Relaxed structures: Hf2Zr2N3

One point defect at a time was put into Hf2Zr2N3: N vacancy (next to 2 Hf and 4 Zr); N vacancy (next to 3 Hf and 3 Zr); Zr vacancy. The perfect cell has 28 atoms. Its lattice was held, and the atoms relaxed.

Hf2Zr2N3 (P-1), relaxed in r2SCAN:
{"group": "P-1", "cell": {"a": 3.248, "b": 5.535, "c": 5.632, "alpha": 101.58, "beta": 106.76, "gamma": 90.0}, "sites": [["Hf", "2i", 0.1322, 0.3642, 0.2642], ["N", "1a", 0, 0, 0], ["N", "2i", 0.2507, 0.7489, 0.5014], ["Zr", "2i", 0.3754, 0.1294, 0.7514]]}

Hf2Zr2N3 (P-1), relaxed in PBEsol:
{"group": "P-1", "cell": {"a": 3.223, "b": 5.516, "c": 5.569, "alpha": 79.03, "beta": 73.18, "gamma": 90.0}, "sites": [["Hf", "2i", 0.1316, 0.3657, 0.7368], ["N", "1a", 0, 0, 0], ["N", "2i", 0.2508, 0.7472, 0.4986], ["Zr", "2i", 0.3739, 0.1239, 0.2515]]}

A neutral N vacancy (next to 2 Hf and 4 Zr) in Hf2Zr2N3 (P-1), 28-atom cell, relaxed in r2SCAN:
{"group": "P-1", "cell": {"a": 7.06, "b": 7.267, "c": 8.534, "alpha": 65.84, "beta": 76.72, "gamma": 73.11}, "sites": [["Hf", "2i", 0.0317, 0.232, 0.3306], ["Hf", "2i", 0.2183, 0.5172, 0.4157], ["Hf", "2i", 0.2858, 0.9825, 0.0839], ["Hf", "2i", 0.4733, 0.2643, 0.1653], ["N", "1h", 0.5, 0.5, 0.5], ["N", "2i", 0.062, 0.4406, 0.6846], ["N", "2i", 0.1868, 0.3126, 0.0645], ["N", "2i", 0.2515, 0.7484, 0.7476], ["N", "2i", 0.3124, 0.1908, 0.4363], ["N", "2i", 0.4406, 0.0636, 0.811], ["Zr", "2i", 0.1022, 0.6498, 0.0331], ["Zr", "2i", 0.1536, 0.0946, 0.7142], ["Zr", "2i", 0.3427, 0.4053, 0.784], ["Zr", "2i", 0.4034, 0.8445, 0.4683]]}

A neutral N vacancy (next to 2 Hf and 4 Zr) in Hf2Zr2N3 (P-1), 28-atom cell, relaxed in PBEsol:
{"group": "P-1", "cell": {"a": 7.053, "b": 7.196, "c": 8.484, "alpha": 65.5, "beta": 76.28, "gamma": 73.08}, "sites": [["Hf", "2i", 0.0312, 0.231, 0.3327], ["Hf", "2i", 0.2179, 0.5189, 0.4149], ["Hf", "2i", 0.2866, 0.9806, 0.0861], ["Hf", "2i", 0.4723, 0.2664, 0.1647], ["N", "1h", 0.5, 0.5, 0.5], ["N", "2i", 0.061, 0.4398, 0.685], ["N", "2i", 0.1869, 0.3107, 0.0657], ["N", "2i", 0.2507, 0.7494, 0.7486], ["N", "2i", 0.3115, 0.1913, 0.4358], ["N", "2i", 0.4406, 0.0615, 0.813], ["Zr", "2i", 0.0988, 0.649, 0.0316], ["Zr", "2i", 0.1584, 0.094, 0.7153], ["Zr", "2i", 0.3398, 0.406, 0.7823], ["Zr", "2i", 0.4071, 0.8431, 0.4701]]}

A neutral N vacancy (next to 3 Hf and 3 Zr) in Hf2Zr2N3 (P-1), 28-atom cell, relaxed in r2SCAN:
27
Lattice="-4.2375 -1.6239 -5.408 -5.3924 4.8716 0.0055 1.1549 6.4954 -5.4135" pbc="T T T"
Zr -4.574 6.464 -10.141
N -6.054 8.108 -9.477
Hf -2.068 4.866 -8.843
Hf -7.455 6.516 -8.837
Hf -5.213 4.863 -7.384
Hf -5.239 8.086 -7.386
N -6.654 3.251 -6.764
N -6.641 6.462 -6.768
Zr -2.792 3.234 -6.116
Zr -8.147 4.876 -6.103
Zr -2.792 6.512 -6.11
N -4.238 1.615 -5.4
N -9.606 3.247 -5.405
N -4.255 4.869 -5.398
N -4.222 8.134 -5.414
Zr -5.725 3.255 -4.707
Zr -0.317 4.866 -4.653
Zr -5.718 6.519 -4.718
N -7.22 4.882 -4.057
N -1.859 3.231 -4.038
N -1.844 6.512 -4.039
Hf -3.211 4.879 -3.463
Hf -3.225 1.599 -3.427
Hf -1.008 3.258 -1.978
Hf -6.386 4.906 -1.97
N -2.415 1.651 -1.361
Zr -3.923 3.249 -0.677

A neutral N vacancy (next to 3 Hf and 3 Zr) in Hf2Zr2N3 (P-1), 28-atom cell, relaxed in PBEsol:
27
Lattice="-4.2139 -1.6116 -5.4217 -5.3302 4.8347 -0.0196 1.1163 6.4463 -5.4021" pbc="T T T"
Zr -4.576 6.42 -10.177
N -6.037 8.053 -9.478
Hf -2.098 4.831 -8.851
Hf -7.417 6.462 -8.853
Hf -5.184 4.83 -7.407
Hf -5.199 8.032 -7.413
N -6.601 3.225 -6.797
N -6.594 6.426 -6.801
Zr -2.783 3.202 -6.087
Zr -8.069 4.836 -6.108
Zr -2.783 6.472 -6.082
N -4.212 1.604 -5.416
N -9.526 3.223 -5.443
N -4.219 4.835 -5.421
N -4.204 8.069 -5.423
Zr -5.688 3.231 -4.761
Zr -5.684 6.466 -4.769
Zr -0.337 4.83 -4.675
N -7.165 4.841 -4.068
N -1.854 3.211 -4.042
N -1.842 6.456 -4.042
Hf -3.202 4.842 -3.462
Hf -3.213 1.591 -3.43
Hf -1.004 3.226 -1.985
Hf -6.306 4.863 -2.006
N -2.389 1.626 -1.378
Zr -3.873 3.224 -0.674

A neutral Zr vacancy in Hf2Zr2N3 (P-1), 28-atom cell, relaxed in r2SCAN:
27
Lattice="-4.2375 -1.6239 -5.408 -5.3924 4.8716 0.0055 1.1549 6.4954 -5.4135" pbc="T T T"
N -3.079 4.877 -10.805
Zr -4.556 6.55 -10.113
N -6.101 8.062 -9.402
Hf -1.981 4.873 -8.891
Hf -7.484 6.439 -8.829
Hf -5.248 8.104 -7.385
Hf -5.27 4.819 -7.322
N -6.678 3.243 -6.828
N -1.225 4.872 -6.795
N -6.641 6.477 -6.76
Zr -2.795 3.237 -6.106
Zr -8.084 4.817 -6.083
Zr -2.724 6.539 -6.133
N -4.191 4.926 -5.453
N -4.19 1.566 -5.416
N -4.245 8.122 -5.38
Zr -0.341 4.872 -4.726
Zr -5.736 6.445 -4.721
N -1.858 3.249 -4.049
N -7.264 4.936 -3.994
N -1.828 6.489 -4.046
Hf -3.286 4.862 -3.498
Hf -3.288 1.681 -3.45
Hf -6.392 4.884 -1.988
Hf -1.043 3.3 -1.91
N -2.363 1.65 -1.352
Zr -3.867 3.266 -0.665

A neutral Zr vacancy in Hf2Zr2N3 (P-1), 28-atom cell, relaxed in PBEsol:
27
Lattice="-4.2139 -1.6116 -5.4217 -5.3302 4.8347 -0.0196 1.1163 6.4463 -5.4021" pbc="T T T"
N -3.092 4.837 -10.811
Zr -4.555 6.494 -10.152
N -6.073 8.007 -9.425
Hf -2.01 4.834 -8.878
Hf -7.447 6.394 -8.846
Hf -5.221 8.042 -7.408
Hf -5.236 4.786 -7.349
N -6.629 3.217 -6.854
N -1.249 4.836 -6.797
N -6.596 6.426 -6.791
Zr -2.781 3.211 -6.079
Zr -8.013 4.78 -6.084
Zr -2.711 6.488 -6.107
N -4.18 4.882 -5.464
N -4.177 1.566 -5.428
N -4.216 8.06 -5.402
Zr -0.366 4.836 -4.752
Zr -5.698 6.404 -4.769
N -1.854 3.226 -4.046
N -7.196 4.89 -4.025
N -1.829 6.442 -4.043
Hf -3.268 1.665 -3.459
Hf -3.266 4.826 -3.505
Hf -6.326 4.85 -2.022
Hf -1.026 3.269 -1.927
N -2.347 1.639 -1.371
Zr -3.819 3.243 -0.657
